Relaxed structures: Sn5Ge5Si6

Biaxial strain was applied to Sn5Ge5Si6 in the (001) plane. Positive strain is tensile. Indices refer to the conventional cell of the ordered crystal (Cm). The atoms and the rest of the lattice relaxed, so that the only stress is the imposed one.

Sn5Ge5Si6 (Cm), +0.75% biaxial strain in the (001) plane, relaxed in PBEsol (GPAW):
{"group": "Cm", "cell": {"a": 28.149, "b": 4.137, "c": 7.175, "beta": 104.61}, "sites": [["Ge", "2a", 0.0735, 0, 0.7438], ["Ge", "2a", 0.1656, 0, 0.8508], ["Ge", "2a", 0.2957, 0, 0.2838], ["Ge", "2a", 0.4219, 0.5, 0.2768], ["Ge", "2a", 0.4592, 0, 0.4468], ["Si", "2a", 0.0488, 0.5, 0.5415], ["Si", "2a", 0.05, 0, 0.0593], ["Si", "2a", 0.0752, 0.5, 0.2414], ["Si", "2a", 0.2052, 0, 0.1881], ["Si", "2a", 0.325, 0, 0.6337], ["Si", "2a", 0.3314, 0.5, 0.1812], ["Sn", "2a", 0.1712, 0.5, 0.3217], ["Sn", "2a", 0.2004, 0.5, 0.7167], ["Sn", "2a", 0.3017, 0.5, 0.8062], ["Sn", "2a", 0.4194, 0, 0.733], ["Sn", "2a", 0.456, 0.5, 0.9752]]}

Sn5Ge5Si6 (Cm), +1.5% biaxial strain in the (001) plane, relaxed in PBEsol (GPAW):
{"group": "Cm", "cell": {"a": 28.259, "b": 4.168, "c": 7.136, "beta": 104.05}, "sites": [["Ge", "2a", 0.0739, 0, 0.7434], ["Ge", "2a", 0.1658, 0, 0.8502], ["Ge", "2a", 0.296, 0, 0.2849], ["Ge", "2a", 0.422, 0.5, 0.2776], ["Ge", "2a", 0.459, 0, 0.4461], ["Si", "2a", 0.0485, 0.5, 0.5424], ["Si", "2a", 0.0496, 0, 0.0583], ["Si", "2a", 0.0752, 0.5, 0.2392], ["Si", "2a", 0.2055, 0, 0.1887], ["Si", "2a", 0.3251, 0, 0.636], ["Si", "2a", 0.3316, 0.5, 0.1827], ["Sn", "2a", 0.171, 0.5, 0.32], ["Sn", "2a", 0.2004, 0.5, 0.7164], ["Sn", "2a", 0.3014, 0.5, 0.8065], ["Sn", "2a", 0.4192, 0, 0.7352], ["Sn", "2a", 0.4558, 0.5, 0.9723]]}

Sn5Ge5Si6 (Cm), +2.25% biaxial strain in the (001) plane, relaxed in PBEsol (GPAW):
{"group": "Cm", "cell": {"a": 28.362, "b": 4.198, "c": 7.105, "beta": 103.48}, "sites": [["Ge", "2a", 0.0742, 0, 0.7423], ["Ge", "2a", 0.1659, 0, 0.8497], ["Ge", "2a", 0.296, 0, 0.2856], ["Ge", "2a", 0.4219, 0.5, 0.2788], ["Ge", "2a", 0.459, 0, 0.4452], ["Si", "2a", 0.0484, 0.5, 0.5426], ["Si", "2a", 0.0496, 0, 0.0582], ["Si", "2a", 0.0753, 0.5, 0.2377], ["Si", "2a", 0.2055, 0, 0.189], ["Si", "2a", 0.3251, 0, 0.6375], ["Si", "2a", 0.3316, 0.5, 0.1837], ["Sn", "2a", 0.1709, 0.5, 0.3188], ["Sn", "2a", 0.2004, 0.5, 0.7162], ["Sn", "2a", 0.3012, 0.5, 0.8067], ["Sn", "2a", 0.419, 0, 0.7368], ["Sn", "2a", 0.456, 0.5, 0.9712]]}

Sn5Ge5Si6 (Cm), +2.25% biaxial strain in the (001) plane, other dimensions held, relaxed in PBEsol (GPAW):
{"group": "Cm", "cell": {"a": 28.522, "b": 4.198, "c": 7.212, "beta": 104.29}, "sites": [["Ge", "2a", 0.0742, 0, 0.7441], ["Ge", "2a", 0.1662, 0, 0.8509], ["Ge", "2a", 0.296, 0, 0.2859], ["Ge", "2a", 0.422, 0.5, 0.2761], ["Ge", "2a", 0.4588, 0, 0.446], ["Si", "2a", 0.0483, 0.5, 0.5423], ["Si", "2a", 0.0495, 0, 0.0583], ["Si", "2a", 0.0751, 0.5, 0.2398], ["Si", "2a", 0.2054, 0, 0.1894], ["Si", "2a", 0.3254, 0, 0.6366], ["Si", "2a", 0.3314, 0.5, 0.1816], ["Sn", "2a", 0.1709, 0.5, 0.3203], ["Sn", "2a", 0.2003, 0.5, 0.7161], ["Sn", "2a", 0.3013, 0.5, 0.8055], ["Sn", "2a", 0.4195, 0, 0.7348], ["Sn", "2a", 0.4559, 0.5, 0.9723]]}
